Crystal record: Rb2Sn3Te5 (C2/m)

Rb2Sn3Te5 was modelled from Rb2Ge3Te5 (C2/m) by replacing Ge by Sn.

How was it computed?
Structure relaxed by r2SCAN in a DFT program. Relaxed separately: the hybrid HSE06, PBEsol and the machine-learned potential PET-MAD-S 1.6.

Computing times, on virtual CPUs of a shared AMD EPYC server
Method | k-points | One run
r2SCAN | 6×6×6 | 2.2 min on 2 CPUs
PBEsol | 6×6×6 | 2.5 min on 1 CPU
r2SCAN+SOC | 6×6×6 | 2 min on 6 CPUs
HSE06 | 4×4×4 | 52 s on 6 CPUs
HISS | 4×4×4 | 75 s on 4 CPUs
PET-MAD-S 1.6 | n/a | under 1 s on 1 CPU
One run is the wall time to compute the 10-atom cell from scratch, at fixed geometry with those k-points, plus any analysis of its bands, orbitals and charges, which differs between methods. Semilocal runs correct the energies, forces and stresses of HSE06 and HISS for a coarse k-mesh, and a single run's time leaves them out.

Spin-orbit coupling is left out of the properties listed below, though the crystal holds Te. The HSE06 k-mesh is coarse, which can put its gap about 0.1 eV off.

Where are the atoms?
data_Rb2Sn3Te5
_symmetry_space_group_name_H-M 'C2/m'
_symmetry_Int_Tables_number 12
_cell_length_a 17.168
_cell_length_b 4.564
_cell_length_c 11.984
_cell_angle_alpha 90
_cell_angle_beta 121.86
_cell_angle_gamma 90
loop_
_atom_site_label
_atom_site_fract_x
_atom_site_fract_y
_atom_site_fract_z
Sn1 0 0 0
Sn2 0.5653 0 0.3198
Rb1 0.176 0 0.7519
Te1 0 0.5 0.5
Te2 0.1657 0 0.3016
Te3 0.4019 0 0.0678

Rb has 7 Te at 3.72 to 3.85 Å.

What does the calculation predict?
Property | r2SCAN | HSE06 | PBEsol | PET-MAD-S 1.6
Band gap (eV) | 0.20 | 0.44 | 0.00 | n/a
Formation energy (eV/atom) | −0.597 | −0.561 | −0.487 | −0.606
Volume per atom (Å³) | 39.88 | 40.22 | 37.76 | 39.17
Bulk modulus (GPa) | 17 | n/a | 17 | 17
Harmonic-mean electron mass (m_e) | n/a | 0.254 | n/a | n/a
Harmonic-mean hole mass (m_e) | n/a | 0.62 | n/a | n/a
Shear modulus (GPa) | 8 | n/a | 8 | 8
Debye temperature from elasticity (K) | 127 | n/a | 123 | 124
Highest TO phonon at Γ (cm⁻¹) | n/a | n/a | 158 | 161

What is known of its stability?
At 0 K, PBEsol finds a vibration that is very soft or unstable.